Relaxed structures: CaWO4

The amount of Ba in CaWO4 was varied, by putting it in place of one Ca atom in cells of 48 and 24 atoms. In each cell the atoms and the lattice relaxed.

Ba substituting for Ca in CaWO4 (I41/a), 12.5% Ba, relaxed in HSE06:
{"group": "I-4", "cell": {"a": 7.517, "c": 23.158}, "sites": [["Ba", "2d", 0, 0.5, 0.75], ["Ca", "2a", 0, 0, 0], ["Ca", "2b", 0, 0, 0.5], ["Ca", "2c", 0, 0.5, 0.25], ["Ca", "8g", 0.2478, 0.7486, 0.123], ["O", "8g", 0.0402, 0.305, 0.4577], ["O", "8g", 0.0413, 0.3071, 0.9578], ["O", "8g", 0.048, 0.2077, 0.0785], ["O", "8g", 0.0543, 0.8162, 0.7032], ["O", "8g", 0.0546, 0.2026, 0.5803], ["O", "8g", 0.0576, 0.8073, 0.2113], ["O", "8g", 0.0602, 0.6951, 0.3363], ["O", "8g", 0.0615, 0.7187, 0.8384], ["W", "4e", 0, 0, 0.2522], ["W", "4f", 0, 0.5, 0.0003], ["W", "8g", 0.2447, 0.254, 0.1194]]}

Ba substituting for Ca in CaWO4 (I41/a), 12.5% Ba, relaxed in PBEsol:
{"group": "I-4", "cell": {"a": 7.459, "c": 22.824}, "sites": [["Ba", "2d", 0, 0.5, 0.75], ["Ca", "2a", 0, 0, 0], ["Ca", "2b", 0, 0, 0.5], ["Ca", "2c", 0, 0.5, 0.25], ["Ca", "8g", 0.2476, 0.7483, 0.1232], ["O", "8g", 0.036, 0.3008, 0.4567], ["O", "8g", 0.0372, 0.304, 0.9566], ["O", "8g", 0.0438, 0.2108, 0.0772], ["O", "8g", 0.0493, 0.205, 0.5797], ["O", "8g", 0.0528, 0.8144, 0.7028], ["O", "8g", 0.0569, 0.6961, 0.3356], ["O", "8g", 0.0577, 0.8027, 0.21], ["O", "8g", 0.0603, 0.7234, 0.8373], ["W", "4e", 0, 0, 0.2511], ["W", "4f", 0, 0.5, 0.0004], ["W", "8g", 0.2445, 0.2551, 0.1188]]}

Ba substituting for Ca in CaWO4 (I41/a), 12.5% Ba, relaxed in r2SCAN:
{"group": "I-4", "cell": {"a": 7.489, "c": 23.023}, "sites": [["Ba", "2d", 0, 0.5, 0.75], ["Ca", "2a", 0, 0, 0], ["Ca", "2b", 0, 0, 0.5], ["Ca", "2c", 0, 0.5, 0.25], ["Ca", "8g", 0.2476, 0.7487, 0.123], ["O", "8g", 0.0381, 0.3026, 0.4573], ["O", "8g", 0.0394, 0.3051, 0.9573], ["O", "8g", 0.0457, 0.2095, 0.0779], ["O", "8g", 0.0517, 0.2041, 0.5801], ["O", "8g", 0.0531, 0.8155, 0.7027], ["O", "8g", 0.0576, 0.8048, 0.2108], ["O", "8g", 0.058, 0.6955, 0.3359], ["O", "8g", 0.0605, 0.7218, 0.8379], ["W", "4e", 0, 0, 0.2518], ["W", "4f", 0, 0.5, 0.0003], ["W", "8g", 0.2446, 0.2549, 0.1191]]}

Ba substituting for Ca in CaWO4 (I41/a), 25% Ba, relaxed in HSE06:
24
Lattice="-2.6739 -2.6897 -5.8486 -2.6739 -2.6897 5.8486 -5.3891 5.4208 0" pbc="T T T"
O -4.087 -2.001 -3.983
O -6.68 1.959 -3.844
Ba -2.684 0.01 -2.915
W -5.379 2.721 -2.888
O -4.642 -4.018 -2.005
O -6.074 -1.341 -2.005
O -4.642 1.481 -1.851
O -6.116 3.96 -1.851
O -7.273 1.376 -1.012
O -3.498 -1.517 -0.913
W -8.09 -2.587 -0.01
Ca -10.708 0.019 0.003
Ca -5.398 0.043 0.003
W -8.016 2.649 -0.01
O -3.869 -3.603 0.949
O -6.847 -1.756 0.949
O -4.007 2.013 0.967
O -6.75 3.428 0.967
O -3.955 -0.668 1.865
O -6.752 0.792 2.004
W -2.684 0.01 2.901
Ca -5.379 2.721 2.907
O -6.159 1.376 4.837
O -4.545 -1.152 4.935

Ba substituting for Ca in CaWO4 (I41/a), 25% Ba, relaxed in PBEsol:
24
Lattice="-2.6501 -2.669 -5.7552 -2.6501 -2.669 5.7552 -5.3471 5.3848 0" pbc="T T T"
Ca -7.969 2.687 -5.752
O -4.053 -1.963 -3.93
O -6.643 1.909 -3.819
W -5.312 -2.657 -2.872
Ba -2.662 0.012 -2.865
W -5.335 2.704 -2.872
O -4.568 -4.008 -1.942
O -6.056 -1.306 -1.942
O -4.573 1.484 -1.809
O -6.097 3.924 -1.809
O -7.185 1.354 -1.017
O -3.515 -1.519 -0.92
W -8.028 -2.559 -0.012
Ca -5.352 0.052 0.003
W -7.943 2.629 -0.012
O -3.819 -3.614 0.973
O -6.805 -1.701 0.973
O -3.991 1.965 0.959
O -6.68 3.444 0.959
O -3.921 -0.683 1.825
O -6.678 0.83 1.936
Ca -5.335 2.704 2.86
O -6.136 1.386 4.738
O -4.459 -1.127 4.835

Ba substituting for Ca in CaWO4 (I41/a), 25% Ba, relaxed in r2SCAN:
24
Lattice="-2.666 -2.6808 -5.8097 -2.666 -2.6808 5.8097 -5.3686 5.3983 0" pbc="T T T"
Ca -8.008 2.691 -5.808
O -4.077 -1.983 -3.968
O -6.669 1.925 -3.837
Ba -2.675 0.009 -2.892
W -5.359 2.708 -2.889
O -4.61 -4.019 -1.981
O -6.072 -1.325 -1.981
O -4.611 1.482 -1.831
O -6.108 3.934 -1.831
O -7.232 1.357 -1.014
O -3.517 -1.523 -0.912
W -8.069 -2.577 -0.007
Ca -5.377 0.045 0.002
W -7.982 2.632 -0.007
O -3.844 -3.62 0.965
O -6.838 -1.723 0.965
O -4.004 1.981 0.963
O -6.715 3.435 0.963
O -3.94 -0.68 1.842
O -6.716 0.811 1.973
W -2.675 0.009 2.891
Ca -5.359 2.708 2.888
O -6.153 1.378 4.796
O -4.499 -1.139 4.898
